Relaxed structures: CeC3O6H3

Biaxial strain was applied to CeC3O6H3 in the (0001) plane. Positive strain is tensile. The atoms and the rest of the lattice relaxed, so that the only stress is the imposed one.

CeC3O6H3 (R3m), -2% biaxial strain in the (0001) plane, spin-polarized, relaxed in PBEsol (VASP):
{"group": "R3m", "cell": {"a": 10.438, "c": 4.124}, "sites": [["C", "9b", 0.0263, 0.5131, 0.987], ["Ce", "3a", 0, 0, 0.8632], ["H", "9b", 0.1736, 0.3473, 0.0655], ["O", "9b", 0.0839, 0.1678, 0.3645], ["O", "9b", 0.2, 0.4, 0.5486]]}

CeC3O6H3 (R3m), -1% biaxial strain in the (0001) plane, spin-polarized, relaxed in PBEsol (VASP):
{"group": "R3m", "cell": {"a": 10.544, "c": 4.086}, "sites": [["C", "9b", 0.0265, 0.5132, 0.9871], ["Ce", "3a", 0, 0, 0.8651], ["H", "9b", 0.1727, 0.3453, 0.0621], ["O", "9b", 0.0844, 0.1689, 0.3678], ["O", "9b", 0.2001, 0.4002, 0.548]]}

CeC3O6H3 (R3m), +1% biaxial strain in the (0001) plane, spin-polarized, relaxed in PBEsol (VASP):
{"group": "R3m", "cell": {"a": 10.757, "c": 4.015}, "sites": [["C", "9b", 0.027, 0.5135, 0.9874], ["Ce", "3a", 0, 0, 0.8672], ["H", "9b", 0.1708, 0.3416, 0.0559], ["O", "9b", 0.0854, 0.1707, 0.3738], ["O", "9b", 0.2, 0.4, 0.5471]]}

CeC3O6H3 (R3m), +2% biaxial strain in the (0001) plane, spin-polarized, relaxed in PBEsol (VASP):
{"group": "R3m", "cell": {"a": 10.864, "c": 3.981}, "sites": [["C", "9b", 0.0275, 0.5138, 0.9876], ["Ce", "3a", 0, 0, 0.8681], ["H", "9b", 0.1698, 0.3397, 0.053], ["O", "9b", 0.0857, 0.1714, 0.3766], ["O", "9b", 0.1998, 0.3996, 0.5468]]}

CeC3O6H3 (R3m), +2% biaxial strain in the (0001) plane, other dimensions held, spin-polarized, relaxed in PBEsol (VASP):
{"group": "R3m", "cell": {"a": 10.864, "c": 4.05}, "sites": [["C", "9b", 0.0277, 0.5138, 0.9881], ["Ce", "3a", 0, 0, 0.8657], ["H", "9b", 0.17, 0.3401, 0.0583], ["O", "9b", 0.0856, 0.1712, 0.3744], ["O", "9b", 0.1997, 0.3994, 0.5439]]}
